Relaxed structures from a DFT study of interstitial Mg in GeSe (Pnma)

They can include metastable forms and reference structures, such as a clean host or a free molecule. Learned potentials proposed many of the starting structures, and made any amorphous part.

A periodic cell (Ge48MgSe48, charge +2), relaxed in r2SCAN+rVV10:
97
Lattice="-10.9665 0 9.0978 10.9665 0 9.0978 0 11.3908 9.0978" pbc="T T T"
Se -1.608 0.943 2.299
Ge -1.355 2.851 4.003
Se 3.871 0.983 4.591
Ge 1.343 4.684 5.011
Ge 1.345 0.954 5.13
Ge -4.101 0.947 6.287
Se 1.611 2.876 6.803
Se -1.605 0.956 6.859
Se -1.656 4.753 6.865
Ge 4.131 2.876 7.352
Mg 0.409 8.595 7.697
Ge -1.371 2.845 8.571
Ge -1.558 6.59 8.595
Se -7.088 0.953 9.093
Se 3.854 0.987 9.069
Se -3.869 2.845 9.139
Se 7.095 2.844 9.139
Se 3.876 4.774 9.067
Se -3.966 6.628 9.199
Ge 1.347 0.99 9.634
Ge 1.372 4.793 9.627
Ge -9.596 0.932 9.652
Ge 1.635 8.557 9.965
Ge -4.123 0.948 10.842
Ge 6.844 4.746 10.834
Ge 6.833 0.992 10.899
Ge -4.137 4.699 10.887
Ge -4.103 8.532 10.931
Se -9.336 2.819 11.347
Se 1.63 2.899 11.325
Se -1.614 0.942 11.413
Se -1.615 4.747 11.405
Se -1.593 8.539 11.406
Se 1.693 6.629 11.451
Se 1.691 10.476 11.469
Ge -6.821 6.599 11.822
Ge -6.811 2.843 11.936
Ge 4.15 2.891 11.911
Ge 4.24 6.596 11.987
Ge 4.24 10.51 11.996
Ge -1.353 2.841 13.105
Ge -1.35 6.636 13.123
Ge -1.351 10.443 13.117
Se -6.941 8.555 13.488
Se 3.859 0.986 13.582
Se -7.111 4.754 13.602
Se 7.036 6.594 13.608
Se 3.9 8.548 13.648
Se 7.107 2.843 13.686
Se -3.858 2.853 13.692
Se 3.864 4.733 13.677
Se -3.841 6.632 13.69
Se -3.845 10.441 13.681
Ge 1.349 1.046 14.117
Ge 1.342 4.755 14.231
Ge 1.332 8.549 14.269
Ge 6.345 8.531 15.13
Ge -4.169 0.954 15.377
Ge -4.1 4.74 15.404
Ge 6.804 4.734 15.38
Ge -4.073 8.536 15.388
Se -9.201 6.677 15.724
Se 1.619 2.844 15.912
Se 1.612 6.646 15.942
Se 1.599 10.449 15.941
Se -1.663 0.933 15.972
Se -1.601 4.735 15.964
Se -1.58 8.546 15.953
Se 9.014 8.541 15.986
Ge 4.141 2.841 16.462
Ge 4.105 6.648 16.508
Ge -6.704 6.662 16.508
Ge -6.646 10.458 16.546
Ge 4.088 10.454 16.501
Ge -1.375 2.843 17.676
Ge -1.339 6.638 17.665
Ge -1.331 10.45 17.659
Ge 9.384 10.495 17.704
Se 3.855 4.728 18.172
Se -3.844 6.644 18.229
Se 3.839 8.551 18.206
Se -3.841 10.441 18.236
Se -6.964 8.55 18.258
Se 6.986 10.454 18.305
Ge 1.345 4.72 18.744
Ge 1.331 8.551 18.756
Ge -4.092 8.538 19.937
Se 1.626 10.47 20.448
Se -1.616 4.754 20.51
Se 1.623 6.633 20.45
Se -1.598 8.543 20.501
Ge 4.151 10.521 20.922
Ge -1.396 6.659 22.22
Ge -1.395 10.428 22.221
Se -3.93 10.482 22.708
Ge 1.578 8.569 22.97
Se 1.812 10.446 24.803

A periodic cell (Ge24MgSe24, charge +2), relaxed in r2SCAN+rVV10:
49
Lattice="0 -3.7969 -9.0978 0 -11.3908 0 -10.9665 0 -4.5489" pbc="T T T"
Ge -9.68 -10.378 -13.098
Ge -9.68 -6.583 -13.088
Ge -10.1 -14.2 -12.816
Se -9.349 -12.24 -11.359
Se -9.252 -8.475 -11.444
Se -9.326 -4.731 -11.339
Ge -6.839 -12.265 -10.838
Ge -6.774 -8.454 -10.814
Ge -6.798 -4.636 -10.833
Ge -1.282 -4.801 -9.577
Se -3.643 -12.385 -9.125
Se -7.102 -10.368 -9.145
Se -3.681 -8.534 -9.147
Se -7.094 -6.558 -9.15
Se -7.113 -2.752 -9.126
Se -3.777 -4.763 -9.028
Ge -9.602 -10.376 -8.709
Ge -9.607 -6.547 -8.721
Ge -9.614 -2.824 -8.682
Ge -3.826 -10.449 -7.653
Ge -4.166 -6.702 -7.385
Ge -4.115 -2.853 -7.391
Se -9.434 -12.298 -7.006
Se -9.404 -8.457 -7.005
Se -9.334 -4.692 -6.982
Se -1.501 -10.425 -6.814
Se -1.7 -6.625 -6.718
Se -1.634 -2.856 -6.69
Ge -7.082 -12.306 -6.341
Ge -7.049 -8.411 -6.316
Ge -6.882 -4.666 -6.307
Mg -5.149 -10.44 -5.431
Ge -1.189 -12.307 -5.089
Ge -1.214 -8.514 -5.116
Ge -1.382 -4.766 -4.975
Se -7.554 -10.354 -4.654
Se -7.222 -6.568 -4.628
Se -7.229 -2.768 -4.641
Se -3.876 -4.765 -4.493
Se -3.69 -12.327 -4.395
Se -3.691 -8.596 -4.357
Ge -4.15 -6.628 -2.752
Ge -4.2 -2.909 -2.789
Ge -3.925 -10.475 -2.558
Se -1.617 -6.647 -2.278
Se -1.482 -10.47 -2.161
Se -1.682 -2.821 -2.243
Ge -1.15 -4.729 -0.654
Ge -1.117 -8.504 -0.588

A periodic cell (Ge48MgSe48), relaxed in r2SCAN+rVV10:
97
Lattice="-10.9665 0 9.0978 10.9665 0 9.0978 0 11.3908 9.0978" pbc="T T T"
Se -1.655 0.964 2.318
Ge -1.566 2.843 3.951
Se 3.903 0.948 4.495
Mg 1.372 0.158 4.599
Ge 0.843 2.692 4.894
Ge -4.117 0.886 6.376
Se -1.635 0.92 6.89
Se -1.642 4.729 6.892
Se 1.592 6.582 6.884
Se 1.415 2.785 7.354
Ge 3.919 2.802 7.381
Ge -1.407 2.819 8.613
Ge -1.334 6.638 8.566
Se -7.081 0.904 9.015
Se 3.882 0.858 9.075
Se 7.087 2.826 9.083
Se 3.898 4.716 9.14
Se -3.912 2.819 9.152
Se -3.842 6.644 9.155
Ge 1.354 0.889 9.517
Ge -9.573 0.922 9.56
Ge 1.369 4.699 9.552
Ge 1.347 8.435 9.639
Ge 6.771 0.937 10.781
Ge 6.795 4.721 10.785
Ge -4.125 8.548 10.84
Ge -4.118 0.902 10.853
Ge -4.123 4.739 10.856
Se -9.283 2.865 11.191
Se 1.564 2.774 11.277
Se 1.739 10.454 11.309
Se -1.618 0.908 11.405
Se -1.619 4.734 11.414
Se 1.624 6.623 11.369
Se -1.599 8.555 11.442
Ge 4.049 2.778 11.823
Ge -6.775 2.801 11.881
Ge -6.794 6.615 11.859
Ge 4.113 6.627 11.886
Ge 4.299 10.436 11.969
Ge -1.351 2.819 13.103
Ge -1.349 6.62 13.136
Ge -1.393 10.438 13.111
Se 3.872 0.883 13.563
Se -7.155 4.721 13.551
Se 3.865 4.679 13.55
Se -7.095 8.451 13.62
Se 3.899 8.506 13.642
Se -3.864 2.826 13.654
Se -3.867 6.622 13.672
Se 7.072 6.613 13.704
Se -3.84 10.425 13.713
Se 7.046 2.826 13.762
Ge -9.646 5.204 13.763
Ge 1.38 0.866 14.127
Ge 1.374 4.655 14.14
Ge 1.387 8.392 14.215
Ge -4.165 0.918 15.349
Ge -4.136 4.714 15.37
Ge -4.129 8.494 15.399
Ge 6.818 8.53 15.386
Ge 6.829 4.772 15.459
Se 1.635 2.766 15.844
Se -1.639 0.918 15.91
Se -1.62 4.711 15.922
Se 1.657 6.52 15.875
Se -1.618 8.506 15.935
Se 9.339 8.517 15.941
Se 1.581 10.288 15.901
Ge 4.15 2.784 16.381
Ge 4.178 6.617 16.408
Ge -6.841 10.371 16.436
Ge 4.084 10.404 16.384
Ge -6.87 6.59 16.498
Ge -1.369 2.808 17.615
Ge -1.333 6.608 17.626
Ge 9.627 10.429 17.619
Ge -1.326 10.392 17.674
Se 3.927 4.692 18.08
Se 3.912 8.511 18.104
Se -3.842 6.617 18.209
Se -7.11 8.514 18.181
Se -3.845 10.397 18.238
Se 7.125 10.427 18.218
Ge 1.431 4.746 18.555
Ge 1.406 8.555 18.637
Ge -4.107 8.502 19.94
Se 1.675 6.613 20.256
Se 1.612 10.333 20.449
Se -1.64 4.72 20.519
Se -1.602 8.491 20.507
Ge 4.072 10.349 20.974
Ge -1.379 6.629 22.25
Ge -1.337 10.405 22.204
Se -3.854 10.402 22.758
Ge 1.369 8.461 23.316
Se 1.627 10.393 24.97

A periodic cell (Ge24MgSe24), relaxed in r2SCAN+rVV10:
49
Lattice="0 -3.7969 -9.0978 0 -11.3908 0 -10.9665 0 -4.5489" pbc="T T T"
Se -9.295 -12.313 -11.504
Se -9.438 -8.534 -11.519
Se -9.357 -4.705 -11.506
Ge -6.806 -12.286 -10.877
Ge -6.959 -4.708 -10.79
Ge -7.168 -8.529 -10.669
Se -7.174 -2.786 -9.164
Se -3.788 -12.439 -9.051
Se -7.272 -10.427 -9.136
Se -3.836 -8.579 -9.088
Se -7.375 -6.591 -9.107
Se -3.535 -4.897 -8.786
Ge -9.655 -2.8 -8.556
Ge -9.767 -10.452 -8.494
Ge -9.843 -6.614 -8.439
Ge -4.038 -10.594 -7.297
Ge -4.069 -2.873 -7.315
Ge -4.027 -6.876 -7.089
Se -9.232 -12.34 -6.866
Se -1.517 -10.458 -6.929
Se -9.305 -8.542 -6.836
Se -1.504 -6.694 -6.805
Se -9.337 -4.671 -6.841
Se -1.581 -2.891 -6.786
Ge -6.786 -8.486 -6.284
Ge -6.816 -4.701 -6.308
Ge -6.66 -12.273 -6.196
Ge -1.37 -12.327 -5.168
Ge -1.266 -8.607 -5.177
Ge -1.336 -4.783 -5.076
Se -3.772 -8.637 -4.877
Se -3.839 -12.3 -4.827
Se -3.817 -4.936 -4.658
Se -7.099 -10.384 -4.57
Se -7.154 -6.59 -4.618
Se -7.055 -2.829 -4.554
Ge -9.598 -10.391 -4.12
Ge -9.653 -6.684 -4.124
Ge -9.574 -2.796 -4.119
Ge -4.108 -6.952 -3.124
Ge -4.089 -10.653 -2.874
Mg -4.845 -4.051 -2.521
Se -1.686 -6.712 -2.297
Se -1.711 -2.732 -2.275
Se -1.617 -10.481 -2.25
Ge -4.149 -1.622 -2.053
Ge -1.418 -4.69 -0.655
Ge -1.341 -8.558 -0.584
Ge -1.052 -0.943 -0.608

A periodic cell (Ge24MgSe24), relaxed in r2SCAN+rVV10:
49
Lattice="0 -3.7969 -9.0978 0 -11.3908 0 -10.9665 0 -4.5489" pbc="T T T"
Se -9.495 -12.388 -11.592
Se -9.071 -4.599 -11.625
Se -9.417 -8.462 -11.451
Ge -7.039 -12.194 -10.971
Ge -6.939 -8.484 -10.898
Ge -6.562 -4.711 -10.818
Ge -1.465 -12.304 -9.658
Ge -1.444 -8.576 -9.655
Ge -10.447 -4.612 -9.678
Ge -1.392 -4.769 -9.616
Se -3.977 -12.332 -9.209
Se -7.347 -10.36 -9.206
Se -3.956 -8.615 -9.216
Se -7.065 -6.569 -9.208
Se -6.979 -2.763 -9.199
Se -3.886 -4.786 -9.075
Ge -9.794 -10.375 -8.471
Ge -9.454 -6.579 -8.507
Ge -9.206 -3.013 -8.326
Ge -4.315 -10.482 -7.506
Ge -4.262 -6.776 -7.464
Ge -4.29 -2.801 -7.491
Se -1.849 -2.7 -6.984
Se -9.263 -12.371 -6.93
Se -1.805 -6.806 -6.906
Se -1.852 -10.452 -6.803
Se -9.103 -4.79 -6.66
Se -9.464 -8.681 -6.554
Ge -6.696 -12.294 -6.254
Ge -6.926 -8.49 -6.283
Ge -6.53 -4.729 -6.02
Mg -1.978 -4.714 -5.464
Ge -1.426 -12.353 -5.205
Ge -1.469 -8.567 -5.143
Se -7.078 -10.407 -4.621
Se -3.874 -12.38 -4.504
Ge -9.624 -10.316 -4.452
Se -3.923 -8.578 -4.524
Se -7.184 -6.691 -4.479
Se -7.118 -2.752 -4.506
Se -4.175 -4.753 -4.31
Ge -9.713 -6.59 -4.073
Ge -9.64 -2.836 -4.088
Ge -4.205 -10.484 -2.847
Ge -4.238 -6.758 -2.739
Ge -4.2 -2.796 -2.701
Se -1.715 -6.634 -2.313
Se -1.733 -10.465 -2.187
Se -1.709 -2.87 -2.234

A periodic cell (Ge48MgSe48), relaxed in r2SCAN+rVV10:
97
Lattice="-10.9665 0 9.0978 10.9665 0 9.0978 0 11.3908 9.0978" pbc="T T T"
Se -1.549 0.918 2.326
Ge -1.321 2.866 3.982
Se 3.863 1.038 4.628
Ge 1.568 4.766 5.212
Ge 1.352 1.058 5.348
Ge -4.083 1.001 6.252
Se -1.587 1.019 6.819
Se -1.578 4.801 6.794
Se 1.818 6.555 7.091
Se 1.633 2.654 7.321
Ge 4.142 2.766 7.553
Ge -1.301 2.916 8.51
Ge -1.318 6.663 8.528
Se -7.103 0.953 9.087
Se 7.134 2.772 9.072
Se -3.83 2.91 9.119
Se -3.809 6.661 9.128
Se 3.991 0.83 9.239
Se 3.971 4.692 9.275
Ge 1.442 0.943 9.554
Ge -9.61 0.95 9.703
Ge 1.429 4.731 9.705
Ge 1.374 8.566 9.739
Ge 6.915 0.919 10.839
Ge -4.104 1.018 10.811
Ge 6.881 4.665 10.781
Ge -4.06 4.772 10.834
Ge -4.043 8.547 10.845
Se -1.605 1.02 11.404
Se 1.645 2.797 11.351
Se -9.288 2.877 11.373
Se -1.57 4.772 11.438
Se 1.64 6.659 11.411
Se 1.65 10.483 11.43
Se -1.548 8.54 11.45
Ge 4.152 2.835 11.92
Ge -6.767 2.853 11.972
Ge -6.43 6.641 12.013
Ge 4.153 6.666 11.96
Ge 4.154 10.52 12.014
Ge -1.326 2.871 13.135
Ge -1.268 6.649 13.15
Ge -1.293 10.443 13.153
Se 3.919 0.922 13.627
Se 7.125 2.885 13.634
Se 3.856 4.722 13.625
Se -6.959 4.793 13.64
Se -3.823 2.873 13.706
Se -6.815 8.49 13.744
Se 3.869 8.582 13.666
Se -3.794 10.442 13.711
Se -3.76 6.655 13.76
Se 6.86 6.665 13.792
Ge 1.409 0.914 14.114
Ge 1.361 4.723 14.19
Ge 1.377 8.559 14.2
Ge -9.126 8.337 14.475
Ge -4.095 0.938 15.372
Ge -4.053 4.739 15.449
Ge 6.853 4.719 15.412
Ge 6.842 8.602 15.428
Ge -4.008 8.572 15.468
Se -1.578 0.919 15.92
Se 1.654 2.795 15.874
Se 1.653 6.629 15.89
Se 9.377 8.523 15.897
Se 1.686 10.413 15.939
Se -1.555 4.744 16.004
Se -1.523 8.575 16.005
Ge 4.169 2.803 16.438
Ge 4.142 6.631 16.416
Ge -6.759 10.432 16.543
Ge 4.22 10.443 16.489
Ge -6.618 6.602 16.715
Ge 9.687 10.415 17.604
Ge -1.315 2.803 17.661
Ge -1.316 6.664 17.711
Ge -1.339 10.525 17.681
Se 3.906 4.715 18.126
Se 3.921 8.529 18.133
Se -3.888 10.576 18.111
Se -3.836 6.664 18.225
Se 7.186 10.418 18.235
Se -7.052 8.588 18.294
Ge 1.414 4.636 18.659
Ge 1.423 8.662 18.696
Ge -4.17 8.695 19.826
Se 1.984 6.667 20.243
Se -1.68 8.765 20.273
Se -1.583 4.628 20.356
Se 1.689 10.329 20.567
Ge 4.154 10.413 21.024
Mg -1.9 6.737 21.762
Ge -1.346 10.468 22.128
Ge 0.595 6.741 22.224
Se -3.848 10.444 22.754
Se 1.669 10.379 24.952

A periodic cell (Ge24MgSe24, charge +1, atomic moments summing to 0.6 μB), relaxed in r2SCAN+rVV10:
49
Lattice="0 -3.7969 -9.0978 0 -11.3908 0 -10.9665 0 -4.5489" pbc="T T T"
Se -9.335 -12.253 -11.532
Se -9.269 -8.484 -11.527
Se -9.304 -4.689 -11.548
Ge -6.897 -12.236 -10.878
Ge -6.879 -4.672 -10.866
Ge -6.817 -8.447 -10.833
Ge -1.338 -12.386 -9.527
Ge -1.306 -8.654 -9.46
Ge -1.205 -4.715 -9.537
Se -3.91 -12.274 -9.239
Se -7.208 -10.36 -9.186
Se -7.21 -6.554 -9.164
Se -3.728 -4.911 -9.241
Se -7.446 -2.762 -9.233
Se -3.833 -8.58 -9.041
Ge -9.686 -10.357 -8.562
Ge -9.688 -6.622 -8.569
Ge -10.061 -2.808 -8.452
Ge -5.024 -2.936 -8.297
Ge -4.213 -10.504 -7.415
Ge -4.116 -6.654 -7.394
Se -9.393 -12.251 -6.872
Se -9.254 -8.483 -6.883
Se -9.376 -4.727 -6.88
Se -1.705 -10.463 -6.807
Se -1.63 -6.682 -6.818
Se -1.834 -2.856 -6.728
Ge -6.897 -12.205 -6.396
Ge -6.896 -4.734 -6.436
Ge -6.754 -8.463 -6.311
Mg -4.365 -2.842 -5.764
Ge -1.119 -12.379 -5.205
Ge -1.134 -4.732 -5.185
Ge -1.302 -8.566 -5.123
Se -7.069 -6.54 -4.659
Se -7.019 -2.782 -4.737
Se -7.093 -10.377 -4.643
Se -3.761 -8.573 -4.456
Se -3.535 -12.337 -4.27
Se -3.55 -4.81 -4.332
Ge -9.592 -10.367 -4.137
Ge -9.566 -6.566 -4.143
Ge -9.562 -2.812 -4.093
Ge -4.068 -10.393 -2.696
Ge -4.091 -6.754 -2.701
Ge -3.907 -2.884 -2.554
Se -1.586 -10.437 -2.15
Se -1.595 -6.683 -2.122
Se -1.44 -2.887 -2.072

A periodic cell (Ge24MgSe24, charge +2), relaxed in HSE06:
49
Lattice="0 -3.7969 -9.0978 0 -11.3908 0 -10.9665 0 -4.5489" pbc="T T T"
Ge -9.805 -14.337 -13.032
Se -9.228 -12.295 -11.533
Se -9.173 -8.521 -11.507
Se -9.27 -4.758 -11.382
Ge -6.817 -4.711 -10.666
Ge -6.67 -12.269 -10.613
Ge -6.159 -8.444 -10.491
Ge -1.404 -12.218 -9.588
Ge -1.294 -4.894 -9.504
Se -3.891 -12.551 -9.214
Se -7.013 -10.364 -8.985
Se -3.909 -8.598 -9.029
Se -3.805 -4.82 -8.998
Se -7.196 -2.79 -9.038
Se -7.023 -6.56 -8.928
Ge -9.537 -6.627 -8.557
Ge -9.682 -2.844 -8.496
Ge -10.153 -10.412 -8.095
Ge -4.776 -10.675 -7.686
Ge -4.081 -6.721 -7.258
Ge -4.077 -2.903 -7.336
Se -9.335 -4.725 -6.864
Se -9.361 -12.393 -6.756
Se -1.511 -10.463 -6.771
Se -9.375 -8.393 -6.753
Se -1.516 -6.646 -6.847
Se -1.535 -2.896 -6.824
Ge -6.87 -8.38 -6.368
Ge -6.847 -12.371 -6.291
Ge -6.809 -4.669 -6.292
Ge -0.317 -8.497 -5.589
Ge -0.38 -12.371 -5.548
Ge -1.245 -4.766 -5.105
Se -7.342 -10.385 -4.751
Se -7.193 -6.554 -4.625
Se -7.137 -2.809 -4.583
Se -4.225 -8.56 -4.493
Se -3.739 -4.752 -4.548
Se -4.181 -12.342 -4.434
Mg -2.507 -10.417 -4.401
Ge -9.677 -6.577 -4.136
Ge -9.625 -2.809 -4.058
Ge -5.359 -10.449 -3.158
Ge -4.232 -6.628 -2.87
Ge -4.136 -2.875 -2.821
Se -1.779 -6.696 -2.289
Se -1.641 -2.853 -2.228
Se -1.363 -10.468 -2.111
Ge -1.4 -4.812 -0.63

A periodic cell (Ge24MgSe24, charge +1, net moment 1 μB), relaxed in HSE06:
49
Lattice="0 -3.7969 -9.0978 0 -11.3908 0 -10.9665 0 -4.5489" pbc="T T T"
Se -9.786 -4.76 -11.565
Se -9.434 -12.307 -11.47
Se -9.436 -8.526 -11.417
Ge -5.036 -5.025 -10.857
Ge -6.959 -12.248 -10.773
Ge -6.982 -8.468 -10.733
Mg -7.559 -4.72 -10.517
Ge -1.423 -12.356 -9.579
Ge -1.483 -8.656 -9.495
Se -3.909 -12.429 -9.093
Se -7.286 -10.388 -9.105
Se -3.972 -8.568 -9.011
Se -7.217 -2.664 -9.047
Se -7.355 -6.731 -8.947
Se -3.65 -4.92 -8.902
Ge -9.735 -10.405 -8.511
Ge -9.657 -2.767 -8.512
Ge -9.793 -6.704 -8.403
Ge -4.233 -10.539 -7.391
Ge -4.214 -2.863 -7.36
Ge -4.226 -6.862 -7.134
Se -1.703 -10.402 -6.885
Se -1.701 -2.922 -6.892
Se -9.391 -12.279 -6.812
Se -1.727 -6.717 -6.752
Se -9.379 -4.702 -6.849
Se -9.476 -8.575 -6.733
Ge -6.932 -12.286 -6.176
Ge -6.973 -8.52 -6.19
Ge -6.918 -4.679 -6.216
Ge -1.057 -12.343 -5.376
Ge -1.212 -4.778 -5.183
Ge -1.417 -8.58 -5.081
Se -3.581 -12.367 -4.775
Se -3.941 -8.532 -4.627
Se -7.242 -6.593 -4.556
Se -7.26 -10.447 -4.457
Se -3.802 -4.753 -4.464
Se -7.298 -2.79 -4.519
Ge -9.772 -10.4 -4.089
Ge -9.78 -2.93 -4.081
Ge -9.718 -6.603 -4.033
Ge -3.679 -2.762 -3.098
Ge -3.969 -10.614 -2.977
Ge -4.28 -6.711 -2.831
Se -1.623 -10.492 -2.206
Se -1.809 -6.687 -2.155
Se -1.482 -2.923 -2.183
Ge -1.149 -0.961 -0.581

A periodic cell (Ge24MgSe24), relaxed in HSE06:
49
Lattice="0 -3.7969 -9.0978 0 -11.3908 0 -10.9665 0 -4.5489" pbc="T T T"
Ge -9.732 -10.404 -13.116
Ge -9.831 -6.718 -13.117
Se -9.422 -12.308 -11.462
Se -9.714 -4.747 -11.519
Se -9.426 -8.549 -11.385
Ge -6.943 -12.272 -10.778
Ge -4.929 -4.975 -10.827
Ge -6.963 -8.471 -10.703
Mg -7.448 -4.8 -10.523
Ge -1.434 -12.361 -9.613
Ge -1.544 -8.663 -9.531
Se -3.905 -12.439 -9.085
Se -7.276 -10.41 -9.101
Se -7.215 -2.695 -9.06
Se -3.996 -8.521 -8.939
Se -7.4 -6.767 -8.909
Se -3.567 -4.936 -8.887
Ge -9.738 -10.417 -8.528
Ge -9.654 -2.785 -8.545
Ge -9.83 -6.724 -8.406
Ge -4.201 -10.532 -7.375
Ge -4.162 -2.903 -7.367
Ge -4.166 -6.818 -6.979
Se -1.682 -10.398 -6.885
Se -9.41 -4.709 -6.862
Se -1.661 -2.901 -6.879
Se -9.389 -12.297 -6.836
Se -1.641 -6.695 -6.754
Se -9.499 -8.594 -6.73
Ge -6.934 -12.3 -6.181
Ge -6.999 -8.521 -6.205
Ge -6.949 -4.664 -6.232
Ge -1.13 -12.323 -5.335
Ge -1.196 -4.766 -5.166
Ge -1.486 -8.566 -5.073
Se -4.021 -8.452 -4.878
Se -3.629 -12.334 -4.758
Se -7.263 -6.583 -4.572
Se -7.275 -10.453 -4.476
Se -3.787 -4.728 -4.5
Se -7.351 -2.788 -4.521
Ge -9.773 -10.409 -4.072
Ge -3.677 -2.733 -3.092
Ge -4.332 -6.747 -2.984
Ge -3.996 -10.568 -2.889
Se -1.6 -10.522 -2.187
Se -1.878 -6.707 -2.202
Se -1.468 -2.921 -2.193
Ge -1.095 -0.954 -0.579

A periodic cell (Ge24MgSe24, charge +2), relaxed in DD-RSH-CAM:
49
Lattice="0 -3.7969 -9.0978 0 -11.3908 0 -10.9665 0 -4.5489" pbc="T T T"
Ge -9.825 -14.338 -13.033
Se -9.222 -12.294 -11.536
Se -9.168 -8.524 -11.509
Se -9.274 -4.76 -11.38
Ge -6.812 -4.71 -10.665
Ge -6.654 -12.27 -10.613
Ge -6.145 -8.441 -10.498
Ge -1.397 -12.219 -9.585
Ge -1.286 -4.893 -9.496
Se -3.893 -12.553 -9.211
Se -7.014 -10.359 -8.987
Se -3.902 -8.601 -9.026
Se -3.808 -4.824 -8.998
Se -7.2 -2.789 -9.035
Se -7.025 -6.56 -8.926
Ge -9.547 -6.626 -8.559
Ge -9.697 -2.844 -8.497
Ge -10.158 -10.411 -8.103
Ge -4.782 -10.675 -7.675
Ge -4.092 -6.725 -7.253
Ge -4.089 -2.907 -7.331
Se -9.338 -4.724 -6.861
Se -9.362 -12.392 -6.757
Se -1.511 -10.462 -6.772
Se -9.376 -8.392 -6.752
Se -1.516 -6.647 -6.845
Se -1.536 -2.895 -6.822
Ge -6.861 -8.379 -6.374
Ge -6.839 -12.368 -6.294
Ge -6.798 -4.668 -6.297
Ge -0.31 -8.496 -5.581
Ge -0.372 -12.368 -5.541
Ge -1.233 -4.766 -5.103
Se -7.351 -10.383 -4.753
Se -7.188 -6.553 -4.627
Se -7.134 -2.808 -4.584
Se -4.228 -8.561 -4.497
Se -3.735 -4.752 -4.549
Se -4.185 -12.342 -4.44
Mg -2.511 -10.418 -4.405
Ge -9.682 -6.58 -4.144
Ge -9.632 -2.809 -4.061
Ge -5.369 -10.449 -3.156
Ge -4.239 -6.629 -2.869
Ge -4.139 -2.873 -2.82
Se -1.778 -6.698 -2.291
Se -1.633 -2.852 -2.227
Se -1.368 -10.47 -2.115
Ge -1.385 -4.814 -0.627

A periodic cell (Ge24MgSe24, charge +1, net moment 1 μB), relaxed in DD-RSH-CAM:
49
Lattice="0 -3.7969 -9.0978 0 -11.3908 0 -10.9665 0 -4.5489" pbc="T T T"
Se -9.792 -4.76 -11.563
Se -9.435 -12.308 -11.469
Se -9.437 -8.526 -11.414
Ge -5.044 -5.022 -10.85
Ge -6.947 -12.249 -10.773
Ge -6.972 -8.464 -10.735
Mg -7.569 -4.716 -10.515
Ge -1.414 -12.355 -9.578
Ge -1.476 -8.655 -9.492
Se -3.91 -12.432 -9.097
Se -7.286 -10.387 -9.104
Se -3.974 -8.565 -9.015
Se -7.222 -2.666 -9.043
Se -7.363 -6.725 -8.946
Se -3.644 -4.919 -8.896
Ge -9.745 -10.403 -8.515
Ge -9.671 -2.768 -8.51
Ge -9.809 -6.703 -8.399
Ge -4.243 -10.54 -7.393
Ge -4.223 -2.864 -7.355
Ge -4.236 -6.863 -7.129
Se -1.701 -10.4 -6.888
Se -1.7 -2.923 -6.89
Se -9.39 -12.277 -6.812
Se -1.727 -6.722 -6.754
Se -9.382 -4.703 -6.842
Se -9.477 -8.575 -6.729
Ge -6.92 -12.285 -6.177
Ge -6.963 -8.518 -6.189
Ge -6.907 -4.677 -6.217
Ge -1.039 -12.342 -5.379
Ge -1.196 -4.783 -5.183
Ge -1.406 -8.581 -5.079
Se -3.576 -12.367 -4.779
Se -3.942 -8.537 -4.63
Se -7.241 -6.591 -4.552
Se -7.26 -10.447 -4.453
Se -3.798 -4.763 -4.475
Se -7.299 -2.788 -4.516
Ge -9.783 -10.4 -4.094
Ge -9.79 -2.93 -4.083
Ge -9.728 -6.603 -4.036
Ge -3.683 -2.772 -3.101
Ge -3.968 -10.608 -2.98
Ge -4.291 -6.712 -2.831
Se -1.617 -10.488 -2.211
Se -1.809 -6.686 -2.157
Se -1.477 -2.925 -2.188
Ge -1.135 -0.96 -0.583

A periodic cell (Ge24MgSe24), relaxed in DD-RSH-CAM:
49
Lattice="0 -3.7969 -9.0978 0 -11.3908 0 -10.9665 0 -4.5489" pbc="T T T"
Ge -9.743 -10.404 -13.118
Ge -9.845 -6.717 -13.117
Se -9.423 -12.308 -11.461
Se -9.721 -4.744 -11.516
Se -9.427 -8.549 -11.381
Ge -6.931 -12.272 -10.778
Ge -4.937 -4.979 -10.818
Ge -6.951 -8.467 -10.706
Mg -7.459 -4.796 -10.524
Ge -1.427 -12.358 -9.612
Ge -1.536 -8.66 -9.528
Se -3.907 -12.44 -9.087
Se -7.274 -10.408 -9.1
Se -7.219 -2.699 -9.057
Se -3.998 -8.517 -8.943
Se -7.409 -6.761 -8.911
Se -3.56 -4.935 -8.88
Ge -9.747 -10.416 -8.534
Ge -9.667 -2.785 -8.544
Ge -9.846 -6.722 -8.403
Ge -4.211 -10.531 -7.373
Ge -4.172 -2.903 -7.359
Ge -4.172 -6.819 -6.977
Se -1.68 -10.396 -6.889
Se -9.414 -4.709 -6.856
Se -1.66 -2.901 -6.878
Se -9.387 -12.295 -6.835
Se -1.64 -6.702 -6.756
Se -9.499 -8.594 -6.727
Ge -6.922 -12.3 -6.181
Ge -6.988 -8.519 -6.205
Ge -6.94 -4.661 -6.231
Ge -1.111 -12.322 -5.339
Ge -1.18 -4.772 -5.167
Ge -1.471 -8.567 -5.071
Se -4.02 -8.469 -4.874
Se -3.622 -12.334 -4.759
Se -7.262 -6.582 -4.568
Se -7.276 -10.452 -4.473
Se -3.785 -4.739 -4.513
Se -7.356 -2.784 -4.516
Ge -9.785 -10.408 -4.077
Ge -3.681 -2.745 -3.094
Ge -4.344 -6.75 -2.983
Ge -3.995 -10.56 -2.892
Se -1.595 -10.516 -2.194
Se -1.879 -6.705 -2.205
Se -1.463 -2.923 -2.2
Ge -1.079 -0.952 -0.584
